Computed properties of NaLiCdTiO4 (I-4)

NaLiCdTiO4 was built from Na2CdTiO4 (I-4) by replacing 50% of the Na by Li in an ordered pattern.

How was it computed?
The geometry is from r2SCAN (our DFT code, 500 eV cutoff) under symmetry constraints. Single-point runs followed with the hybrid HSE06 (VASP) and PBEsol+U (VASP; U = 4.2 eV on Ti d). Values from PBEsol (our DFT code) follow a separate relaxation.

Computing times, on virtual CPUs of a shared AMD EPYC server
Method | k-points | One run
r2SCAN (our DFT code) | 7×7×7 | 45 s on 1 CPU
PBEsol (our DFT code) | 7×7×7 | 31 s on 1 CPU
PBEsol+U (VASP) | 7×7×7 | not given
MS-PBEl (VASP) | 7×7×7 | not given
r2SCAN+D3(BJ) (our DFT code) | 7×7×7 | 40 s on 1 CPU
HSE06 (VASP) | 4×4×4 | not given
DD-r2SCANH (VASP) | 4×4×4 | not given
RPA@r2SCAN (VASP) | n/a | not given
HSE06+BSE (VASP) | 6×6×6 | not given
One run is the wall time to compute the 8-atom cell from scratch, at fixed geometry with those k-points, plus any analysis of its bands, orbitals and charges, which differs between methods. One run of DD-r2SCANH (VASP) leaves out the run for its permittivity. The time of a method with +BSE in its name includes its semilocal bands and screening, but not the run whose gap it borrows. The RPA's time for a cell covers about twenty starts of its program, on the primitive cell and several k-meshes, which count as one run.

What does the calculation predict?
Property | Method and value
Band gap (eV) | r2SCAN gives 3.38, HSE06 gives 4.45, PBEsol gives 2.83, PBEsol+U gives 2.77
Formation energy (eV/atom) | r2SCAN gives −2.330, PBEsol gives −2.161
Volume per atom (Å³) | r2SCAN gives 13.32, PBEsol gives 13.25
Mean static permittivity | r2SCAN gives 7.6, PBEsol gives 8.1
Bulk modulus (GPa) | PBEsol gives 67
Harmonic-mean electron mass (m_e) | r2SCAN gives 0.659, PBEsol gives 0.665

In r2SCAN the gap is indirect; the valence edge is mainly O p. The hybrid DD-r2SCANH in the program VASP disagrees on the band gap, giving 5.88 eV. Excitons were added by the Bethe-Salpeter equation (HSE06+BSE, in VASP), on PBEsol bands moved rigidly to the gap of HSE06. In tests, such excitons' binding energies lay up to 35% above those of published calculations. The ions are held still. In a polar crystal their screening weakens the real binding, at times severalfold if it is well under 1 eV. The equation's k-mesh and limited bands can put its refractive index 5% off, or 10% near the absorption edge. HSE06's gap is often 1 to 3 eV too narrow in a wide-gap crystal, and about 1 eV in a thin film, which puts the excitons too low by as much, and an index up to 15% too high. In HSE06+BSE, the lowest direct exciton's binding energy is 0.76 eV, the lowest bright exciton's energy is 4.46 eV and the mean refractive index at 589 nm is 1.99. The binding energy counts from the smallest direct gap, and that exciton is bright.

What is known of its stability?
At 0 K, r2SCAN finds no imaginary vibration at the zone centre. The RPA's numerical error is about 5 meV per atom in a crystal with a clear gap and 15 in one without, or at times three times that, so it doesn't resolve smaller differences. In RPA@r2SCAN (VASP), at the r2SCAN geometry, this crystal's formation energy from the elements is −2.293 eV/atom.

Where are the atoms?
data_NaLiCdTiO4
_symmetry_space_group_name_H-M 'I-4'
_symmetry_Int_Tables_number 82
_cell_length_a 5.009
_cell_length_b 5.009
_cell_length_c 8.494
_cell_angle_alpha 90
_cell_angle_beta 90
_cell_angle_gamma 90
loop_
_atom_site_label
_atom_site_fract_x
_atom_site_fract_y
_atom_site_fract_z
O1 0.2268 0.3046 0.3723
Li1 0 0 0
Na1 0.5 0 0.25
Ti1 0 0.5 0.25
Cd1 0 0 0.5

Na has 4 O at 2.30 Å; Li has 4 O at 2.00 Å; Ti has 4 O at 1.82 Å.